Relaxed structures from a DFT study of Ca on B's site in BN (P63/mmc)

They can include metastable forms and reference structures, such as a clean host or a free molecule. Learned potentials proposed many of the starting structures, and made any amorphous part.

A periodic cell (B47CaN48, charge -1), relaxed in r2SCAN+rVV10:
96
Lattice="3.7508 -6.4965 6.5286 -7.5016 0 6.5286 -5.001 -8.662 0" pbc="T T T"
B -1.265 -5.059 1.676
N -3.747 -3.578 1.733
N -1.25 -3.61 1.658
B -2.507 -2.884 1.693
B -0.003 -2.872 1.663
N -2.526 -1.463 1.718
N -2.502 -5.781 1.798
N 0.004 -1.44 1.779
B -3.701 -9.391 1.888
B -2.469 -7.259 1.901
B -3.777 -5.023 1.877
B -1.289 -0.714 1.856
N -6.376 -8.003 1.983
N -5.01 -5.635 2.004
N -3.611 -8.023 2.074
B -3.757 -12.268 4.796
N -2.499 -11.551 4.767
N 1.253 -5.054 4.756
B -4.995 -1.448 4.846
N -4.998 -11.552 4.889
B -7.497 -10.106 4.914
B -5.001 -10.103 4.914
B -2.505 -10.1 4.864
N -8.753 -9.383 4.877
N -6.25 -9.386 4.932
N -3.749 -9.388 4.926
N -1.251 -9.385 4.877
B -8.745 -7.941 4.854
B -6.246 -7.938 4.894
B -3.756 -7.937 4.895
B -1.255 -7.938 4.905
N -7.506 -7.217 4.914
N -5.001 -7.219 4.942
N -2.498 -7.218 4.938
N 0.002 -7.218 4.874
B -7.5 -5.777 4.902
B -5.001 -5.781 4.9
B -2.502 -5.777 4.929
B -0.004 -5.776 4.856
N -6.255 -5.052 4.931
N -3.749 -5.052 4.94
N -1.246 -5.053 4.914
B -6.251 -3.614 4.897
B -3.749 -3.613 4.923
B -1.25 -3.61 4.911
N -5.002 -2.886 4.901
N -2.499 -2.888 4.928
Ca -1.198 -13.732 7.11
B -3.758 -5.056 8.049
N -6.251 -12.273 8.11
B -7.493 -11.554 8.086
N -7.486 -10.115 8.113
N -5 -10.105 8.13
B -6.241 -9.387 8.106
B -3.757 -9.367 8.147
N -6.237 -7.942 8.099
N -3.76 -7.926 8.088
N -1.266 -7.932 8.139
B -5.002 -7.212 8.067
B -2.507 -7.216 8.088
N -7.502 -5.775 8.141
N -5.01 -5.77 8.065
N -2.517 -5.775 8.067
B -1.267 -5.055 8.12
B -6.262 -5.048 8.094
N -6.252 -3.61 8.125
N -3.743 -3.621 8.069
B -4.99 -2.901 8.129
B -4.988 -11.556 8.168
N -9.966 -10.147 8.239
N -2.523 -10.062 8.246
B -8.733 -9.394 8.204
B -1.256 -9.373 8.218
B -7.483 -7.222 8.153
B -0.012 -7.219 8.202
N -0.049 -5.777 8.219
N -3.756 -12.269 8.291
N -8.698 -7.952 8.254
B -3.774 -13.744 8.367
B -2.487 -11.513 8.385
B -7.487 -14.445 11.148
N -8.752 -13.714 11.091
B -8.755 -12.254 11.159
B -5.016 -5.782 11.154
N -6.255 -13.715 11.288
B -6.247 -12.267 11.313
N -7.504 -11.549 11.279
B -3.751 -7.947 11.302
N -5.001 -7.217 11.27
N -2.501 -7.217 11.273
N -5.005 -11.548 11.402
B -7.506 -10.1 11.369
B -5.003 -10.106 11.399
N -6.253 -9.383 11.391
N -3.753 -9.382 11.393
B -6.257 -7.941 11.365

A periodic cell (B47CaN48, charge +1, atomic moments summing to 1.6 μB), relaxed in r2SCAN+rVV10:
96
Lattice="3.7508 -6.4965 6.5286 -7.5016 0 6.5286 -5.001 -8.662 0" pbc="T T T"
N -3.644 -8.009 1.263
B -3.742 -5.033 1.294
N -2.5 -5.773 1.384
N -0.004 -1.461 1.417
B -1.252 -0.738 1.436
N -6.332 -7.981 1.534
B -1.251 -5.054 1.538
N -1.256 -3.614 1.546
B -2.501 -2.887 1.506
B -0.004 -2.899 1.539
N -2.509 -1.449 1.514
Ca -4.798 -7.08 2.99
N -2.506 -11.544 4.831
N 1.246 -5.052 4.845
B -3.753 -12.271 4.862
N -5.006 -11.547 4.919
B -2.499 -10.109 4.919
N -8.75 -9.385 4.895
N -1.255 -9.383 4.881
B -8.755 -7.943 4.91
B -1.248 -7.945 4.941
N -0.007 -7.219 4.875
B -0.001 -5.776 4.889
N -1.257 -5.055 4.944
B -6.253 -3.606 4.944
B -1.254 -3.61 4.931
N -5.002 -2.891 4.915
N -2.505 -2.89 4.933
B -5.004 -1.444 4.858
B -7.509 -10.109 4.96
B -5.007 -10.115 5.042
B -7.511 -5.773 5.022
B -3.756 -3.605 4.974
N -6.254 -9.383 5.086
N -3.756 -9.38 5.074
N -7.498 -7.22 5.055
N -2.512 -7.223 5.084
B -2.495 -5.772 5.071
N -6.249 -5.058 5.088
N -3.76 -5.061 5.101
B -6.277 -7.955 5.254
B -3.735 -7.96 5.298
B -5.01 -5.752 5.312
N -5.006 -7.222 5.389
N -1.263 -12.152 7.769
B -2.531 -11.529 7.889
B -11.249 -9.421 7.883
B -9.972 -7.218 7.852
B -3.775 -13.704 7.986
N -3.77 -12.262 7.977
N -9.996 -10.126 8.043
N -0.003 -10.091 7.976
N -8.738 -7.947 8.044
B -5.017 -11.545 8.117
N -2.514 -10.089 8.056
B -8.752 -9.393 8.092
B -1.257 -9.377 8.058
N -1.255 -7.939 8.145
B -0.007 -7.218 8.093
N -0.019 -5.774 8.084
B -5.005 -2.901 8.147
N -6.261 -12.272 8.171
B -7.51 -11.552 8.195
N -7.507 -10.11 8.185
N -5.01 -10.105 8.191
B -6.26 -9.387 8.224
B -3.762 -9.38 8.183
N -3.756 -7.939 8.249
B -7.5 -7.219 8.174
B -2.504 -7.219 8.218
N -7.51 -5.777 8.173
N -2.509 -5.778 8.22
B -6.26 -5.055 8.219
B -3.757 -5.056 8.247
B -1.264 -5.051 8.162
N -6.258 -3.616 8.156
N -3.757 -3.616 8.207
N -6.256 -7.943 8.253
B -5.007 -7.22 8.278
N -5.01 -5.777 8.262
B -7.504 -14.436 11.33
N -8.752 -13.714 11.304
B -8.753 -12.273 11.329
N -7.5 -11.549 11.325
N -2.499 -7.22 11.34
B -4.999 -5.773 11.345
N -6.245 -13.716 11.35
B -6.251 -12.272 11.35
N -4.996 -11.552 11.405
B -7.501 -10.107 11.353
B -5.001 -10.106 11.377
N -6.251 -9.385 11.353
N -3.748 -9.389 11.384
B -6.252 -7.941 11.366
B -3.751 -7.941 11.351
N -5.002 -7.219 11.353

A periodic cell (B47CaN48, atomic moments summing to 0.8 μB), relaxed in r2SCAN+rVV10:
96
Lattice="3.7508 -6.4965 6.5286 -7.5016 0 6.5286 -5.001 -8.662 0" pbc="T T T"
B -1.245 -5.048 1.698
N -1.246 -3.601 1.683
B -2.502 -2.888 1.724
B 0.002 -2.861 1.674
N -2.52 -1.454 1.747
N -2.482 -5.78 1.822
N -3.753 -3.607 1.763
N 0.005 -1.418 1.773
B -3.702 -9.37 1.864
N -6.368 -7.958 1.926
B -2.45 -7.254 1.876
B -3.733 -5.058 1.908
B -1.27 -0.7 1.858
N -3.624 -7.98 1.974
N -5.021 -5.645 1.993
N -2.497 -11.552 4.748
N 1.253 -5.055 4.728
B -3.755 -12.269 4.775
B -0.005 -5.777 4.849
B -4.993 -1.447 4.844
N -4.995 -11.553 4.892
B -7.496 -10.107 4.931
B -4.999 -10.106 4.928
B -2.503 -10.099 4.862
N -8.751 -9.384 4.886
N -3.748 -9.387 4.938
N -1.251 -9.383 4.883
B -8.744 -7.944 4.857
B -6.248 -7.939 4.943
B -3.755 -7.938 4.94
B -1.255 -7.937 4.915
N -7.506 -7.217 4.937
N 0.001 -7.217 4.874
B -7.504 -5.775 4.926
N -1.246 -5.053 4.922
B -6.253 -3.61 4.914
B -3.749 -3.61 4.946
B -1.248 -3.61 4.921
N -5.003 -2.885 4.915
N -2.498 -2.889 4.941
N -6.248 -9.385 4.951
N -5.002 -7.217 4.982
N -2.499 -7.217 4.955
B -5.003 -5.778 4.96
B -2.501 -5.775 4.952
N -6.257 -5.05 4.956
N -3.751 -5.052 4.964
Ca -1.207 -13.776 6.949
B -3.758 -5.056 8.046
N -6.26 -12.277 8.109
B -7.5 -11.553 8.084
N -7.485 -10.116 8.116
N -5.004 -10.11 8.139
B -6.244 -9.384 8.111
N -6.234 -7.941 8.105
N -3.754 -7.941 8.091
B -4.997 -7.216 8.071
B -2.505 -7.226 8.09
N -7.495 -5.77 8.15
N -5.008 -5.771 8.063
N -2.516 -5.782 8.062
B -1.273 -5.058 8.114
B -6.256 -5.041 8.098
N -6.252 -3.599 8.13
N -3.748 -3.617 8.067
B -4.993 -2.889 8.135
B -5.012 -11.552 8.182
N -9.968 -10.128 8.245
B -8.727 -9.391 8.206
B -3.761 -9.382 8.152
B -1.259 -9.39 8.236
N -1.262 -7.951 8.15
B -7.476 -7.217 8.162
B -0.016 -7.224 8.212
N -0.05 -5.782 8.211
N -3.782 -12.273 8.323
N -2.519 -10.096 8.252
N -8.692 -7.951 8.258
B -3.797 -13.734 8.357
B -2.538 -11.541 8.407
N -8.751 -13.714 11.01
B -7.482 -14.446 11.084
B -8.754 -12.251 11.106
B -5.019 -5.783 11.092
N -5.001 -7.215 11.244
N -2.499 -7.215 11.246
N -6.254 -13.716 11.262
B -6.247 -12.268 11.293
N -7.505 -11.549 11.259
B -3.751 -7.946 11.276
N -5.008 -11.548 11.408
B -7.506 -10.098 11.363
B -5.004 -10.104 11.401
N -6.254 -9.381 11.393
N -3.754 -9.379 11.393
B -6.259 -7.94 11.356

A periodic cell (B47CaN48, charge -2, atomic moments summing to 0.5 μB), relaxed in r2SCAN+rVV10:
96
Lattice="3.7508 -6.4965 6.5286 -7.5016 0 6.5286 -5.001 -8.662 0" pbc="T T T"
B -1.264 -5.06 1.667
N -3.746 -3.579 1.725
N -1.249 -3.61 1.651
B -2.507 -2.885 1.683
B -0.001 -2.872 1.659
N -2.524 -1.464 1.711
N -2.5 -5.78 1.784
N 0.004 -1.441 1.773
B -3.701 -9.386 1.869
B -2.473 -7.259 1.877
B -3.78 -5.027 1.86
B -1.287 -0.71 1.851
N -6.375 -8.002 1.989
N -3.615 -8.019 2.048
N -5.009 -5.639 1.994
B -3.754 -12.267 4.804
N -2.513 -11.542 4.774
N 1.243 -5.051 4.761
B -5 -1.445 4.848
N -5.006 -11.549 4.892
B -7.502 -10.103 4.916
B -5.003 -10.102 4.916
B -2.508 -10.109 4.858
N -8.756 -9.381 4.879
N -6.256 -9.384 4.937
N -3.756 -9.383 4.927
N -1.252 -9.382 4.865
B -8.752 -7.936 4.856
B -6.249 -7.937 4.897
B -3.758 -7.938 4.894
B -1.253 -7.942 4.895
N -7.508 -7.217 4.919
N -5.005 -7.218 4.946
N -2.502 -7.217 4.932
N -0.001 -7.218 4.864
B -7.498 -5.775 4.909
B -5.001 -5.782 4.904
B -2.502 -5.777 4.925
B 0.002 -5.772 4.852
N -6.251 -5.053 4.938
N -3.751 -5.051 4.941
N -1.252 -5.052 4.913
B -6.25 -3.615 4.904
B -3.752 -3.612 4.925
B -1.252 -3.61 4.912
N -5.001 -2.884 4.905
N -2.503 -2.885 4.929
Ca -1.218 -13.733 7.055
N -6.251 -12.274 8.116
B -7.494 -11.555 8.097
N -7.486 -10.115 8.113
N -4.999 -10.105 8.144
B -6.242 -9.388 8.117
N -6.236 -7.943 8.106
N -3.759 -7.925 8.101
N -1.264 -7.933 8.142
B -7.482 -7.222 8.149
B -5.001 -7.21 8.08
B -2.507 -7.215 8.097
N -7.501 -5.776 8.133
N -5.011 -5.769 8.059
N -2.518 -5.775 8.073
B -3.76 -5.056 8.06
B -1.268 -5.055 8.125
B -6.261 -5.047 8.096
N -6.25 -3.609 8.12
N -3.742 -3.621 8.061
B -4.988 -2.901 8.129
B -4.988 -11.557 8.179
N -9.966 -10.145 8.217
B -8.734 -9.393 8.191
B -3.757 -9.366 8.158
B -1.256 -9.375 8.214
N -8.699 -7.951 8.233
B -0.01 -7.219 8.197
N -0.049 -5.777 8.219
N -3.756 -12.269 8.297
N -2.524 -10.061 8.251
B -3.772 -13.747 8.368
B -2.482 -11.516 8.38
B -7.495 -14.442 11.139
N -8.75 -13.721 11.077
B -4.998 -5.789 11.181
N -6.256 -13.711 11.286
B -8.74 -12.271 11.255
B -6.245 -12.255 11.314
N -7.482 -11.537 11.281
B -3.756 -7.953 11.31
N -4.998 -7.235 11.279
N -2.501 -7.217 11.272
N -4.994 -11.547 11.408
B -7.496 -10.106 11.361
B -4.999 -10.105 11.407
N -6.245 -9.383 11.395
N -3.746 -9.388 11.402
B -6.248 -7.944 11.366

A periodic cell (B47CaN48, charge +1, atomic moments summing to 1.5 μB), relaxed in r2SCAN+rVV10:
96
Lattice="3.7508 -6.4965 6.5286 -7.5016 0 6.5286 -5.001 -8.662 0" pbc="T T T"
N -3.714 -7.971 1.508
B -3.782 -9.391 1.682
B -2.519 -7.203 1.696
B -1.272 -5.047 1.706
N -1.276 -3.606 1.72
B -0.027 -2.886 1.691
N -2.521 -5.767 1.801
N -3.778 -3.593 1.791
B -2.525 -2.885 1.755
N -2.538 -1.447 1.788
N -0.028 -1.444 1.786
B -3.762 -5.037 1.91
B -1.281 -0.736 1.909
N -5.035 -5.651 2.025
N -6.387 -7.991 2.051
B -3.752 -12.29 4.711
N -2.482 -11.584 4.691
N 1.272 -5.081 4.684
B -2.491 -10.124 4.814
N -1.241 -9.411 4.826
N 0.01 -7.243 4.821
B 0.004 -5.804 4.809
N -4.986 -11.578 4.861
B -7.491 -10.132 4.95
B -4.992 -10.13 4.918
N -8.744 -9.409 4.905
N -3.737 -9.413 4.907
B -8.741 -7.968 4.881
B -3.746 -7.964 4.948
B -1.246 -7.964 4.87
N -2.491 -7.245 4.923
B -2.492 -5.8 4.939
N -1.234 -5.079 4.901
B -6.243 -3.634 4.93
B -1.241 -3.635 4.908
N -4.994 -2.91 4.928
B -4.989 -1.472 4.853
N -6.241 -9.411 4.971
B -6.242 -7.964 4.976
N -7.499 -7.242 4.968
N -4.992 -7.245 5.002
B -7.496 -5.8 4.957
B -4.993 -5.803 4.981
N -6.247 -5.076 4.982
N -3.74 -5.078 4.972
B -3.742 -3.635 4.956
N -2.489 -2.914 4.95
Ca -1.69 -13.488 6.775
B -3.779 -5.05 8.036
N -6.281 -12.265 8.127
B -7.53 -11.542 8.074
N -10.029 -10.107 8.132
N -7.532 -10.1 8.09
B -8.78 -9.378 8.11
B -6.281 -9.378 8.104
N -6.278 -7.936 8.094
N -3.78 -7.932 8.095
B -7.523 -7.211 8.123
B -5.029 -7.214 8.065
B -2.528 -7.215 8.102
N -7.528 -5.769 8.14
N -5.031 -5.769 8.055
N -2.531 -5.772 8.062
B -6.281 -5.047 8.086
B -1.288 -5.046 8.145
N -6.28 -3.605 8.119
N -3.778 -3.606 8.055
B -5.03 -2.887 8.087
B -5.037 -11.54 8.214
N -5.032 -10.101 8.156
B -3.788 -9.37 8.183
N -8.773 -7.934 8.154
N -1.281 -7.935 8.177
N -2.541 -10.079 8.315
B -1.28 -9.373 8.274
B -0.034 -7.217 8.263
N -0.052 -5.772 8.291
N -3.788 -12.262 8.392
B -3.818 -13.71 8.495
B -2.549 -11.512 8.498
N -8.736 -13.743 10.936
B -8.731 -12.274 10.992
B -5.005 -5.821 10.983
B -7.468 -14.476 11.088
N -7.493 -11.576 11.195
N -4.991 -7.243 11.18
N -2.491 -7.244 11.232
N -6.244 -13.74 11.261
B -6.234 -12.295 11.279
B -7.494 -10.124 11.31
B -6.249 -7.968 11.302
B -3.738 -7.975 11.253
N -4.998 -11.573 11.417
B -4.994 -10.129 11.393
N -6.245 -9.407 11.357
N -3.745 -9.405 11.395

A periodic cell (B47CaN48, atomic moments summing to 0.8 μB), relaxed in r2SCAN+rVV10:
96
Lattice="3.7508 -6.4965 6.5286 -7.5016 0 6.5286 -5.001 -8.662 0" pbc="T T T"
N -3.67 -8.015 1.366
B -3.71 -9.389 1.577
B -2.502 -7.281 1.585
N -2.508 -5.809 1.71
B -1.261 -5.082 1.667
N -1.246 -3.632 1.697
B -2.494 -2.908 1.734
B 0.004 -2.899 1.66
N 0.014 -1.459 1.705
N -3.745 -3.618 1.783
N -2.499 -1.466 1.767
B -3.751 -5.078 1.905
B -1.232 -0.745 1.885
N -6.377 -8.012 2.105
N -5.024 -5.66 2.125
B -3.728 -12.254 4.738
N -2.463 -11.544 4.712
N 1.29 -5.044 4.711
B -2.472 -10.087 4.816
N -1.22 -9.373 4.836
N 0.032 -7.206 4.835
B 0.025 -5.767 4.82
N -4.966 -11.541 4.871
B -4.971 -10.092 4.917
N -8.722 -9.372 4.902
N -3.718 -9.376 4.902
B -8.719 -7.93 4.882
B -3.726 -7.927 4.933
B -1.225 -7.927 4.868
N -2.47 -7.208 4.919
B -2.472 -5.765 4.935
N -1.215 -5.043 4.902
B -6.221 -3.599 4.937
B -1.22 -3.599 4.91
N -4.972 -2.874 4.927
B -4.967 -1.435 4.85
B -7.469 -10.094 4.952
N -6.219 -9.375 4.977
B -6.22 -7.928 4.978
N -7.477 -7.206 4.975
N -4.972 -7.209 5.002
B -7.473 -5.763 4.966
B -4.972 -5.767 4.977
N -6.226 -5.039 4.995
N -3.719 -5.041 4.978
B -3.72 -3.6 4.956
N -2.468 -2.877 4.952
Ca -1.561 -13.513 6.898
N -6.243 -12.291 8.138
B -7.491 -11.571 8.097
N -7.482 -10.133 8.117
B -8.735 -9.411 8.143
B -6.242 -9.402 8.127
N -6.237 -7.96 8.122
N -3.747 -7.949 8.101
B -7.491 -7.243 8.149
B -4.996 -7.233 8.084
B -2.491 -7.239 8.106
N -7.501 -5.796 8.137
N -5.002 -5.791 8.077
N -2.499 -5.797 8.07
B -6.257 -5.07 8.098
B -3.747 -5.077 8.057
N -6.247 -3.63 8.123
N -3.738 -3.638 8.082
B -4.989 -2.914 8.118
B -4.999 -11.562 8.23
N -9.971 -10.152 8.163
N -4.994 -10.121 8.17
B -3.753 -9.385 8.19
N -8.718 -7.972 8.181
N -1.244 -7.957 8.171
B -1.256 -5.071 8.151
N -2.513 -10.087 8.322
B -1.245 -9.396 8.273
B 0.004 -7.238 8.253
N -0.025 -5.793 8.285
N -3.759 -12.277 8.417
B -3.789 -13.731 8.51
B -2.51 -11.519 8.533
N -8.716 -13.705 10.989
B -8.714 -12.24 11.045
B -4.983 -5.779 11.04
B -7.448 -14.438 11.114
N -7.472 -11.539 11.223
N -4.969 -7.206 11.211
N -2.467 -7.21 11.226
N -6.22 -13.703 11.258
B -6.214 -12.259 11.295
B -7.474 -10.088 11.328
B -6.226 -7.93 11.323
B -3.715 -7.936 11.268
N -4.977 -11.536 11.427
B -4.973 -10.093 11.405
N -6.223 -9.37 11.372
N -3.723 -9.369 11.403

A periodic cell (B47CaN48, charge -1), relaxed in r2SCAN+rVV10:
96
Lattice="3.7508 -6.4965 6.5286 -7.5016 0 6.5286 -5.001 -8.662 0" pbc="T T T"
N -3.585 -8.005 1.072
B -1.291 -0.717 1.203
N 0.021 -1.433 1.318
N -3.737 -3.608 1.546
B -2.5 -2.902 1.486
B 0.012 -2.87 1.5
N -2.487 -5.793 1.6
B -1.251 -5.064 1.608
N -1.234 -3.611 1.553
B -3.772 -5.06 1.711
N -4.987 -5.666 2.006
Ca -4.959 -7.701 2.736
N 1.263 -5.066 4.821
B -4.988 -1.459 4.826
B -3.731 -12.29 4.881
N -4.984 -11.561 4.917
N -2.484 -11.563 4.888
B -7.491 -10.12 4.915
B -2.477 -10.127 4.947
N -8.732 -9.398 4.86
N -1.234 -9.398 4.909
B -8.741 -7.954 4.891
B -1.228 -7.956 4.933
N 0.014 -7.233 4.853
B 0.018 -5.788 4.862
N -1.236 -5.065 4.911
B -6.235 -3.624 4.911
B -3.736 -3.622 4.936
B -1.234 -3.623 4.907
N -4.983 -2.905 4.876
N -2.483 -2.899 4.903
B -4.984 -10.128 5.009
N -6.232 -9.39 5.012
N -3.736 -9.392 5.03
N -7.483 -7.233 5.019
B -7.488 -5.784 4.991
B -2.481 -5.781 5.013
N -6.237 -5.065 5.049
N -2.484 -7.231 5.05
B -4.985 -5.769 5.132
N -3.732 -5.063 5.064
B -6.253 -7.954 5.17
B -3.717 -7.956 5.191
N -4.985 -7.23 5.224
N -2.615 -14.49 7.647
B -11.168 -9.387 7.734
B -3.754 -13.748 7.923
N 1.233 -7.975 7.905
B -9.959 -7.256 7.916
N -9.946 -10.15 7.969
B 0 -7.23 8.007
N -0.032 -5.787 8.034
N -2.499 -10.091 8.131
B -8.714 -9.4 8.071
B -1.239 -9.392 8.108
N -8.684 -7.958 8.08
N -1.249 -7.946 8.105
B -1.252 -5.067 8.146
N -6.237 -3.607 8.123
B -4.971 -2.905 8.1
N -6.235 -12.284 8.171
N -3.732 -12.289 8.15
B -7.476 -11.564 8.183
B -4.967 -11.573 8.181
N -7.468 -10.122 8.176
N -4.981 -10.119 8.208
B -6.223 -9.398 8.214
B -3.734 -9.388 8.179
N -6.22 -7.95 8.223
N -3.741 -7.941 8.194
B -7.468 -7.226 8.182
B -4.983 -7.218 8.229
B -2.488 -7.226 8.172
N -7.485 -5.779 8.178
N -4.995 -5.776 8.22
N -2.502 -5.786 8.19
B -3.741 -5.063 8.213
B -6.246 -5.048 8.188
N -3.727 -3.627 8.188
B -2.455 -11.552 8.265
N -8.735 -13.729 11.329
N -6.228 -13.729 11.346
B -3.734 -7.956 11.327
N -4.985 -7.237 11.317
N -2.482 -7.238 11.312
B -7.488 -14.45 11.369
B -8.733 -12.295 11.393
B -6.235 -12.29 11.389
N -7.484 -11.566 11.388
N -4.982 -11.566 11.421
B -7.483 -10.126 11.399
B -4.984 -10.123 11.382
N -6.234 -9.402 11.36
N -3.732 -9.404 11.362
B -6.233 -7.957 11.351
B -4.98 -5.788 11.371

A periodic cell (B47CaN48, charge +1, atomic moments summing to 1.5 μB), relaxed in r2SCAN+rVV10:
96
Lattice="3.7508 -6.4965 6.5286 -7.5016 0 6.5286 -5.001 -8.662 0" pbc="T T T"
N -3.617 -8.009 1.184
B -1.251 -0.755 1.237
N 0.019 -1.455 1.34
N -2.474 -5.779 1.463
B -3.724 -5.062 1.536
N -1.23 -3.614 1.542
B -2.483 -2.902 1.509
B 0.02 -2.899 1.503
B -1.226 -5.057 1.555
N -3.733 -3.617 1.569
N -4.985 -5.713 1.728
Ca -4.973 -7.69 2.982
N 1.263 -5.066 4.804
B -4.985 -1.46 4.828
B -3.733 -12.287 4.859
N -4.985 -11.559 4.921
N -2.485 -11.56 4.859
B -7.491 -10.122 4.943
B -2.477 -10.124 4.944
N -8.731 -9.398 4.876
N -1.235 -9.399 4.909
B -8.738 -7.957 4.903
B -1.228 -7.958 4.948
N 0.012 -7.234 4.85
B 0.016 -5.79 4.854
N -1.237 -5.067 4.915
B -6.234 -3.622 4.915
B -3.735 -3.62 4.95
B -1.235 -3.624 4.915
N -4.982 -2.905 4.883
N -2.483 -2.899 4.914
B -7.489 -5.782 5.013
B -2.479 -5.782 5.048
B -4.984 -10.132 5.055
N -6.231 -9.387 5.068
N -3.736 -9.388 5.075
N -7.48 -7.234 5.061
N -2.485 -7.233 5.098
N -6.233 -5.067 5.061
N -3.734 -5.066 5.082
B -4.985 -5.763 5.225
B -6.261 -7.957 5.285
B -3.709 -7.959 5.303
N -4.985 -7.229 5.359
N -2.593 -14.5 7.728
B -11.213 -9.422 7.777
B -3.762 -13.711 7.873
N 1.251 -7.963 7.936
B -9.956 -7.215 7.883
N -3.745 -12.274 8.002
N -9.968 -10.13 7.975
N -8.716 -7.949 8.049
B 0.008 -7.229 8.023
N -0.004 -5.785 8.006
N -6.238 -12.278 8.138
B -4.992 -11.554 8.117
B -2.498 -11.556 8.091
B -8.726 -9.394 8.061
B -1.235 -9.393 8.145
N -1.236 -7.952 8.143
B -1.244 -5.058 8.122
N -6.235 -3.614 8.124
B -4.978 -2.904 8.101
B -7.486 -11.557 8.166
N -7.483 -10.113 8.161
N -4.987 -10.113 8.2
N -2.49 -10.109 8.163
B -6.236 -9.392 8.214
B -3.739 -9.389 8.213
N -6.233 -7.947 8.232
N -3.735 -7.946 8.238
B -7.478 -7.221 8.168
B -2.482 -7.226 8.205
N -7.483 -5.779 8.161
N -4.986 -5.779 8.239
N -2.488 -5.784 8.195
B -6.235 -5.056 8.194
B -3.734 -5.06 8.219
N -3.732 -3.619 8.178
B -4.984 -7.221 8.257
B -7.485 -14.452 11.307
N -8.734 -13.73 11.284
N -6.227 -13.732 11.336
B -8.734 -12.291 11.337
N -7.483 -11.567 11.349
N -6.234 -9.402 11.347
B -6.236 -7.958 11.337
B -3.734 -7.958 11.31
N -4.985 -7.236 11.304
N -2.481 -7.237 11.305
B -4.982 -5.789 11.31
B -6.233 -12.289 11.358
N -4.979 -11.568 11.406
B -7.483 -10.125 11.373
B -4.983 -10.123 11.367
N -3.731 -9.403 11.358

A periodic cell (B47CaN48, atomic moments summing to 0.8 μB), relaxed in r2SCAN+rVV10:
96
Lattice="3.7508 -6.4965 6.5286 -7.5016 0 6.5286 -5.001 -8.662 0" pbc="T T T"
N -3.633 -8.038 1.118
B -1.248 -0.761 1.2
N 0.023 -1.472 1.311
B -2.493 -2.904 1.497
B 0.012 -2.909 1.497
N -2.507 -5.794 1.572
B -1.257 -5.074 1.597
N -3.737 -3.598 1.57
N -1.239 -3.625 1.553
B -3.779 -5.053 1.695
N -4.995 -5.69 1.953
Ca -4.961 -7.663 2.879
N 0.012 -7.234 4.844
B 0.017 -5.789 4.849
N 1.264 -5.066 4.799
B -4.986 -1.461 4.821
B -3.732 -12.288 4.864
N -4.984 -11.56 4.92
N -2.484 -11.562 4.87
B -7.492 -10.122 4.933
N -8.731 -9.398 4.867
N -1.235 -9.399 4.909
B -8.739 -7.956 4.896
B -1.229 -7.958 4.939
N -1.237 -5.067 4.912
B -6.235 -3.623 4.916
B -3.736 -3.621 4.949
B -1.234 -3.624 4.912
N -4.983 -2.905 4.882
N -2.482 -2.9 4.913
B -4.984 -10.13 5.037
B -2.476 -10.127 4.95
N -6.232 -9.39 5.046
N -7.482 -7.233 5.043
B -7.488 -5.782 5.011
B -2.481 -5.782 5.035
N -3.735 -9.391 5.061
N -2.486 -7.233 5.076
N -6.235 -5.065 5.071
N -3.733 -5.064 5.087
B -6.257 -7.956 5.234
B -4.986 -5.764 5.193
B -3.714 -7.958 5.256
N -4.985 -7.229 5.308
N -2.593 -14.518 7.643
B -11.196 -9.43 7.753
B -3.73 -13.701 7.891
N 1.253 -7.965 7.913
B -9.993 -7.236 7.903
N -9.96 -10.152 7.973
N -8.725 -7.957 8.046
B 0.017 -7.219 8.003
N 0.011 -5.774 8.004
N -3.719 -12.269 8.103
B -8.728 -9.401 8.058
B -1.233 -9.375 8.129
N -1.233 -7.929 8.115
B -1.23 -5.054 8.124
N -6.237 -3.624 8.124
B -4.976 -2.916 8.103
N -6.227 -12.274 8.15
B -7.477 -11.56 8.169
B -4.968 -11.556 8.155
B -2.448 -11.532 8.244
N -7.478 -10.117 8.163
N -4.981 -10.108 8.203
N -2.491 -10.076 8.15
B -6.231 -9.394 8.208
B -3.732 -9.377 8.188
N -6.235 -7.948 8.218
N -3.737 -7.932 8.205
B -7.489 -7.23 8.164
B -4.988 -7.219 8.234
B -2.48 -7.216 8.178
N -7.495 -5.787 8.167
N -4.99 -5.778 8.224
N -2.482 -5.776 8.182
B -6.246 -5.064 8.188
B -3.732 -5.062 8.209
N -3.726 -3.625 8.178
B -7.486 -14.452 11.318
N -8.734 -13.73 11.288
N -6.228 -13.731 11.334
N -6.235 -9.402 11.349
B -6.235 -7.958 11.332
B -3.733 -7.958 11.303
N -4.985 -7.237 11.291
N -2.481 -7.238 11.292
B -4.981 -5.789 11.315
B -8.733 -12.293 11.359
B -6.234 -12.289 11.373
N -7.483 -11.567 11.365
N -4.981 -11.567 11.417
B -7.483 -10.126 11.386
B -4.984 -10.123 11.373
N -3.732 -9.404 11.357
